Relaxed structures: BaAg2GeSeTe3

In BaAg2GeSeTe3, one Te atom in 12 (site 3 of 3) was replaced by Cl or Br. All runs used one cell of 32 atoms, in which the atoms and the lattice relaxed.

BaAg2GeSeTe3 (P1), relaxed in r2SCAN:
32
Lattice="-8.249 6.7072 0.1581 0.492 -0.4241 -10.9658 -1.7442 -9.7864 5.3907" pbc="T T T"
Te -5.932 -0.413 -8.279
Ge -3.358 -0.853 -8.19
Se -2.869 -3.184 -8.081
Ba -7.719 2.751 -8.101
Te -1.189 -6.306 -6.148
Te -2.502 0.37 -6.062
Ag -2.557 -3.731 -5.553
Ag -3.871 2.945 -5.468
Te -5.436 -2.838 -4.842
Ag -0.872 -1.418 -4.779
Te -6.749 3.838 -4.756
Ag -7.807 -1.387 -4.707
Te -2.053 -3.555 -2.876
Ba -2.527 -7.066 -2.783
Te -8.989 -3.523 -2.803
Ge -6.415 -3.964 -2.713
Ba -3.84 -0.391 -2.697
Se -5.926 -6.294 -2.605
Ge -7.728 2.712 -2.628
Se -7.239 0.382 -2.519
Te -5.56 -2.74 -0.586
Te -6.873 3.936 -0.5
Ag -6.928 -0.165 0.009
Ag -8.241 6.511 0.094
Te -1.557 -5.98 0.562
Te -2.871 0.696 0.648
Ag -3.929 -4.528 0.697
Ag -5.242 2.148 0.783
Te -5.11 -6.665 2.601
Ge -2.536 -7.105 2.691
Se -2.048 -9.435 2.799
Ba -6.898 -3.501 2.779

BaAg2GeSeTe3 (P1), relaxed in HSE06:
32
Lattice="-8.2634 6.7462 0.2352 0.5491 -0.482 -11.0266 -1.7506 -9.7852 5.3776" pbc="T T T"
Te -5.876 -0.437 -8.331
Ge -3.317 -0.877 -8.223
Se -2.827 -3.198 -8.116
Ba -7.67 2.747 -8.082
Te -1.125 -6.366 -6.233
Te -2.453 0.334 -6.107
Ag -2.552 -3.858 -5.605
Ag -3.88 2.841 -5.478
Te -5.408 -2.835 -4.826
Ag -0.841 -1.426 -4.76
Ag -7.777 -1.379 -4.651
Te -6.736 3.865 -4.7
Te -2.019 -3.57 -2.935
Ba -2.485 -7.085 -2.813
Te -8.955 -3.523 -2.827
Ge -6.395 -3.963 -2.719
Ba -3.813 -0.385 -2.687
Se -5.905 -6.283 -2.612
Ge -7.723 2.737 -2.592
Se -7.233 0.417 -2.486
Te -5.532 -2.752 -0.602
Te -6.859 3.948 -0.476
Ag -6.959 -0.244 0.026
Ag -8.286 6.455 0.153
Te -1.551 -5.967 0.569
Ag -3.92 -4.511 0.744
Te -2.879 0.733 0.696
Ag -5.247 2.189 0.871
Te -5.097 -6.655 2.569
Ge -2.538 -7.095 2.677
Se -2.048 -9.415 2.783
Ba -6.891 -3.471 2.818

Cl substituting for Te (site 3 of 3) in BaAg2GeSeTe3 (P1), 1 in 12, relaxed in r2SCAN:
32
Lattice="-8.1248 6.78 0.0683 0.5283 -0.2261 -11.0223 -1.6485 -9.8924 5.6114" pbc="T T T"
Se -2.785 -3.042 -8.074
Ge -3.326 -0.717 -8.127
Te -5.895 -0.397 -8.103
Ba -7.43 2.978 -7.929
Te -1.176 -6.187 -5.956
Te -2.369 0.485 -6.044
Ag -2.63 -3.676 -5.53
Cl -6.662 4.724 -5.383
Te -5.358 -2.878 -4.841
Ag -0.957 -1.461 -4.681
Ag -7.59 -1.196 -4.628
Te -1.799 -3.483 -2.908
Te -8.835 -3.43 -2.849
Ge -7.23 2.716 -2.825
Ba -3.785 -0.441 -2.69
Ba -2.336 -7.013 -2.575
Ge -6.274 -3.903 -2.617
Se -5.699 -6.215 -2.391
Se -7.105 0.302 -2.332
Te -5.438 -2.649 -0.5
Te -6.975 3.842 -0.402
Ag -7.904 6.574 -0.139
Ag -5.163 -6.685 0.108
Ag -6.709 0.028 0.22
Ag -3.506 -4.223 0.495
Ag -4.895 2.433 0.583
Te -2.883 0.619 0.749
Te -1.515 -6.008 0.813
Ba -6.884 -3.722 2.686
Te -5.168 -6.821 2.834
Ge -2.57 -7.139 2.911
Se -2.027 -9.468 2.985

Cl substituting for Te (site 3 of 3) in BaAg2GeSeTe3 (P1), 1 in 12, relaxed in PBEsol:
32
Lattice="-7.8792 6.7532 0.1879 0.6351 -0.2722 -11.0487 -1.5594 -9.7072 5.6" pbc="T T T"
Ge -3.116 -0.676 -8.125
Te -5.686 -0.3 -8.14
Se -2.641 -3.037 -8.032
Ba -7.186 3.022 -7.817
Te -0.997 -6.056 -5.953
Te -2.133 0.524 -6.044
Ag -2.449 -3.617 -5.517
Cl -6.412 4.766 -5.414
Te -5.148 -2.856 -4.878
Ag -0.806 -1.373 -4.627
Ag -7.268 -1.088 -4.467
Te -8.631 -3.231 -2.957
Te -1.626 -3.385 -2.943
Ba -3.598 -0.388 -2.776
Te -3.528 3.062 -2.76
Ge -6.784 2.839 -2.682
Ba -2.186 -6.824 -2.595
Ge -6.075 -3.769 -2.563
Se -0.336 0.333 -2.515
Se -5.432 -6.082 -2.268
Se -6.775 0.393 -2.293
Te -5.077 -2.503 -0.51
Te -6.952 3.607 -0.146
Ag -4.83 -6.639 0.161
Ag -6.357 -0.02 0.206
Ag -3.381 -4.178 0.683
Te -1.374 -5.923 0.832
Te -2.778 0.672 0.761
Ag -4.895 2.341 1.034
Ba -6.61 -3.525 2.517
Ge -2.462 -7.031 2.948
Ag -8.596 -3.356 5.446

Cl substituting for Te (site 3 of 3) in BaAg2GeSeTe3 (P1), 1 in 12, relaxed in HSE06:
32
Lattice="-8.1165 6.8186 0.1314 0.5911 -0.2534 -11.0827 -1.6574 -9.9094 5.6271" pbc="T T T"
Ge -3.281 -0.714 -8.156
Se -2.734 -3.034 -8.087
Te -5.841 -0.421 -8.109
Ba -7.366 2.999 -7.943
Te -2.299 0.471 -6.084
Te -1.104 -6.203 -6.018
Ag -2.644 -3.752 -5.555
Cl -6.643 4.766 -5.39
Te -5.318 -2.888 -4.813
Ag -0.917 -1.462 -4.678
Ag -7.549 -1.179 -4.555
Te -1.761 -3.498 -2.949
Te -8.781 -3.419 -2.875
Ge -7.175 2.727 -2.816
Ba -3.75 -0.435 -2.664
Ba -2.283 -7.031 -2.585
Ge -6.237 -3.9 -2.593
Se -5.661 -6.205 -2.366
Se -7.072 0.321 -2.288
Te -5.407 -2.636 -0.496
Te -7.001 3.798 -0.371
Ag -7.795 6.518 -0.127
Ag -5.131 -6.801 0.116
Ag -6.774 -0.032 0.272
Ag -3.458 -4.155 0.551
Ag -4.855 2.515 0.659
Te -1.535 -6.018 0.836
Te -2.888 0.647 0.801
Ba -6.87 -3.708 2.676
Ge -2.577 -7.14 2.936
Te -5.166 -6.834 2.853
Se -2.031 -9.462 3.004

Br substituting for Te (site 3 of 3) in BaAg2GeSeTe3 (P1), 1 in 12, relaxed in r2SCAN:
32
Lattice="-8.1632 6.7599 0.093 0.5269 -0.272 -11.018 -1.6955 -9.8853 5.5661" pbc="T T T"
Se -2.791 -3.081 -8.076
Ge -3.328 -0.753 -8.138
Te -5.896 -0.413 -8.103
Ba -7.48 2.886 -8.062
Te -2.375 0.448 -6.05
Te -1.174 -6.22 -6.028
Ag -2.667 -3.738 -5.525
Br -6.656 4.556 -5.28
Te -5.412 -2.856 -4.835
Ag -1.029 -1.513 -4.639
Ag -7.679 -1.239 -4.622
Te -1.938 -3.526 -2.864
Te -8.906 -3.504 -2.834
Ge -7.437 2.657 -2.782
Ba -3.836 -0.428 -2.688
Ba -2.394 -7.06 -2.643
Ge -6.332 -3.936 -2.644
Se -5.757 -6.25 -2.452
Se -7.185 0.248 -2.315
Te -5.5 -2.673 -0.519
Te -6.931 3.908 -0.459
Ag -8.036 6.605 -0.074
Ag -5.219 -6.709 0.053
Ag -6.793 -0.06 0.227
Ag -3.58 -4.248 0.533
Ag -4.907 2.424 0.539
Te -1.555 -6.035 0.733
Te -2.893 0.617 0.722
Te -5.162 -6.803 2.784
Ba -6.863 -3.661 2.791
Se -2.048 -9.478 2.934
Ge -2.576 -7.152 2.854

Br substituting for Te (site 3 of 3) in BaAg2GeSeTe3 (P1), 1 in 12, relaxed in PBEsol:
32
Lattice="-8.021 6.7017 0.2323 0.61 -0.3886 -10.7814 -1.6627 -9.6785 5.3512" pbc="T T T"
Ge -3.125 -0.774 -7.996
Te -5.702 -0.312 -7.926
Ba -7.325 2.93 -7.906
Se -2.651 -3.119 -7.806
Te -0.951 -6.071 -5.987
Te -2.108 0.382 -5.906
Ag -3.398 2.814 -5.37
Ag -2.561 -3.796 -5.296
Br -6.456 4.468 -5.032
Te -5.265 -2.761 -4.79
Ag -0.899 -1.605 -4.439
Ag -7.56 -1.263 -4.407
Te -8.764 -3.342 -2.756
Ba -2.356 -6.893 -2.734
Ba -3.725 -0.289 -2.74
Ge -7.413 2.648 -2.688
Ge -6.182 -3.827 -2.578
Te -2.015 -3.422 -2.648
Se -5.648 -6.179 -2.408
Se -7.011 0.256 -2.224
Te -5.123 -2.559 -0.543
Te -6.522 3.857 -0.484
Ag -7.698 6.34 0.013
Ag -6.739 -0.353 0.235
Te -1.439 -5.809 0.529
Te -2.763 0.681 0.626
Ag -3.82 -4.432 0.926
Ag -5.115 2.064 0.994
Ge -2.422 -6.937 2.671
Te -5.016 -6.502 2.662
Ba -6.734 -3.408 2.699
Se -1.987 -9.301 2.783

Br substituting for Te (site 3 of 3) in BaAg2GeSeTe3 (P1), 1 in 12, relaxed in HSE06:
32
Lattice="-8.24 6.7863 0.2353 0.6064 -0.4144 -11.0561 -1.7367 -9.8359 5.4666" pbc="T T T"
Ge -3.299 -0.827 -8.196
Te -5.857 -0.478 -8.181
Se -2.736 -3.136 -8.081
Ba -7.493 2.808 -8.021
Te -1.101 -6.329 -6.197
Te -2.306 0.337 -6.112
Ag -2.653 -3.93 -5.565
Ag -3.491 2.912 -5.488
Br -6.71 4.288 -5.003
Te -5.419 -2.859 -4.841
Ag -0.987 -1.577 -4.635
Ag -7.724 -1.297 -4.572
Te -2.019 -3.575 -2.894
Ba -2.396 -7.118 -2.766
Te -8.911 -3.521 -2.803
Ge -6.349 -3.952 -2.681
Ba -3.835 -0.389 -2.707
Ge -7.655 2.685 -2.57
Se -5.816 -6.267 -2.469
Se -7.235 0.306 -2.331
Te -5.485 -2.699 -0.585
Te -6.883 4.002 -0.422
Ag -8.218 6.555 0.102
Ag -6.918 -0.268 0.198
Te -1.576 -6.005 0.635
Ag -3.637 -4.22 0.683
Te -2.939 0.684 0.722
Ag -4.895 2.577 0.741
Ge -2.594 -7.119 2.741
Te -5.16 -6.727 2.691
Se -2.086 -9.441 2.842
Ba -6.898 -3.557 2.797
